Relaxed structures: InGa3Se4

In InGa3Se4, one In atom in 4 was replaced by Si, Sn or Hg. All runs used one cell of 32 atoms, in which the atoms and the lattice relaxed.

InGa3Se4 (P21/m), relaxed in PBE+D3(BJ):
{"group": "P2_1/m", "cell": {"a": 6.655, "b": 3.83, "c": 16.15, "beta": 90.07}, "sites": [["Ga", "2e", 0.0858, 0.25, 0.6743], ["Ga", "2e", 0.0883, 0.25, 0.8274], ["Ga", "2e", 0.4191, 0.25, 0.3368], ["In", "2e", 0.4224, 0.25, 0.1761], ["Se", "2e", 0.0705, 0.25, 0.1006], ["Se", "2e", 0.0781, 0.25, 0.3994], ["Se", "2e", 0.4014, 0.25, 0.9082], ["Se", "2e", 0.4098, 0.25, 0.5946]]}

InGa3Se4 (P21/m), relaxed in r2SCAN+D4:
{"group": "P2_1/m", "cell": {"a": 6.634, "b": 3.818, "c": 16.395, "beta": 90.08}, "sites": [["Ga", "2e", 0.0863, 0.25, 0.6755], ["Ga", "2e", 0.0887, 0.25, 0.8257], ["Ga", "2e", 0.4193, 0.25, 0.3354], ["In", "2e", 0.4229, 0.25, 0.1777], ["Se", "2e", 0.0705, 0.25, 0.105], ["Se", "2e", 0.0782, 0.25, 0.3955], ["Se", "2e", 0.4013, 0.25, 0.9041], ["Se", "2e", 0.4103, 0.25, 0.5982]]}

Si substituting for In in InGa3Se4 (P21/m), 1 in 4, spin-polarized, relaxed in PBE+D3(BJ):
32
Lattice="0 -7.6329 0 6.6401 -3.8165 -0.0002 -0.0008 3.8165 15.9947" pbc="T T T"
Se 0.444 -0.954 1.445
Se 3.875 -6.563 1.597
Se 3.875 -2.978 1.597
Se 0.612 -4.771 1.724
Si 2.789 -4.771 2.69
Ga 6.093 -6.589 2.781
Ga 6.093 -2.953 2.781
In 2.654 -0.954 2.883
Ga 6.111 -6.62 5.232
Ga 2.796 -4.771 5.163
Ga 6.111 -2.922 5.232
Ga 2.752 -0.954 5.471
Se 0.575 -4.771 6.289
Se 3.916 -6.609 6.407
Se 3.916 -2.933 6.407
Se 0.509 -0.954 6.529
Se 2.713 -4.771 9.473
Se 2.73 -0.954 9.479
Se 6.131 -6.689 9.579
Se 6.131 -2.852 9.579
Ga 3.861 -6.671 10.582
Ga 3.861 -2.87 10.582
Ga 0.579 -4.771 10.793
Ga 0.572 -0.954 10.765
In 3.836 -6.676 13.178
In 3.836 -2.865 13.178
Ga 0.587 -0.954 13.243
Ga 0.592 -4.771 13.273
Se 6.163 -6.67 14.428
Se 6.163 -2.871 14.428
Se 2.668 -0.954 14.549
Se 2.683 -4.771 14.576

Sn substituting for In in InGa3Se4 (P21/m), 1 in 4, relaxed in PBE+D3(BJ):
32
Lattice="0 -7.6691 0 6.6901 -3.8346 0.0106 0.0254 3.8346 16.1263" pbc="T T T"
Se 4.004 -6.709 1.482
Se 0.23 -4.793 1.506
Se 4.004 -2.877 1.482
Se 0.478 -0.959 1.625
Sn 2.656 -4.793 2.742
Ga 6.076 -6.685 2.814
Ga 6.076 -2.901 2.814
In 2.816 -0.959 2.863
Ga 6.162 -6.721 5.285
Ga 6.162 -2.866 5.285
Ga 2.903 -4.793 5.477
Ga 2.854 -0.959 5.465
Se 0.574 -4.793 6.444
Se 0.562 -0.959 6.441
Se 4.021 -6.748 6.586
Se 4.021 -2.839 6.586
Se 2.778 -4.793 9.59
Se 2.771 -0.959 9.593
Se 6.198 -6.709 9.693
Se 6.198 -2.878 9.693
Ga 3.918 -6.712 10.696
Ga 3.918 -2.875 10.696
Ga 0.606 -4.793 10.864
Ga 0.602 -0.959 10.874
In 3.887 -6.712 13.294
Ga 0.614 -4.793 13.336
In 3.887 -2.875 13.294
Ga 0.606 -0.959 13.348
Se 6.234 -6.717 14.512
Se 6.234 -2.869 14.512
Se 2.701 -4.793 14.647
Se 2.697 -0.959 14.65

Hg substituting for In in InGa3Se4 (P21/m), 1 in 4, relaxed in PBE+D3(BJ):
32
Lattice="0 -7.6845 0 6.6878 -3.8423 -0.011 -0.0272 3.8423 15.8793" pbc="T T T"
Se 3.991 -6.692 1.41
Se 3.991 -2.913 1.41
Se 0.51 -4.803 1.575
Se 0.476 -0.961 1.612
Ga 6.073 -10.522 2.639
Ga 6.073 -6.768 2.639
In 2.873 -8.645 2.704
Hg 2.838 -4.803 2.933
Ga 6.101 -6.739 5.13
Ga 6.101 -2.867 5.13
Ga 2.812 -0.961 5.312
Ga 2.783 -4.803 5.414
Se 0.521 -0.961 6.293
Se 0.492 -4.803 6.372
Se 3.95 -6.741 6.452
Se 3.95 -2.864 6.452
Se 2.715 -4.803 9.43
Se 2.715 -0.961 9.422
Se 6.137 -6.725 9.503
Se 6.137 -2.881 9.503
Ga 3.864 -6.726 10.517
Ga 3.864 -2.88 10.517
Ga 0.542 -4.803 10.698
Ga 0.543 -0.961 10.694
In 3.843 -6.726 13.115
In 3.843 -2.879 13.115
Ga 0.562 -4.803 13.177
Ga 0.564 -0.961 13.173
Se 6.192 -6.722 14.32
Se 6.192 -2.884 14.32
Se 2.661 -4.803 14.454
Se 2.657 -0.961 14.457

Hg substituting for In in InGa3Se4 (P21/m), 1 in 4, relaxed in r2SCAN+D4:
32
Lattice="0 -7.6609 0 6.6685 -3.8305 -0.0099 -0.0242 3.8305 16.0907" pbc="T T T"
Se 3.985 -6.674 1.494
Se 3.985 -2.903 1.494
Se 0.508 -4.788 1.666
Se 0.475 -0.958 1.695
Ga 6.056 -10.492 2.7
Ga 6.056 -6.745 2.7
In 2.864 -8.619 2.761
Hg 2.835 -4.788 3.004
Ga 6.086 -6.715 5.18
Ga 6.086 -2.861 5.18
Ga 2.805 -0.958 5.358
Ga 2.779 -4.788 5.468
Se 0.524 -0.958 6.32
Se 0.496 -4.788 6.394
Se 3.937 -6.72 6.478
Se 3.937 -2.856 6.478
Se 2.712 -4.788 9.61
Se 2.712 -0.958 9.605
Se 6.118 -6.703 9.692
Se 6.118 -2.873 9.692
Ga 3.851 -6.705 10.681
Ga 3.851 -2.872 10.681
Ga 0.544 -4.788 10.857
Ga 0.546 -0.958 10.856
In 3.831 -6.705 13.269
Ga 0.565 -4.788 13.324
In 3.831 -2.871 13.269
Ga 0.566 -0.958 13.323
Se 6.177 -6.702 14.444
Se 6.177 -2.874 14.444
Se 2.651 -4.788 14.586
Se 2.649 -0.958 14.588
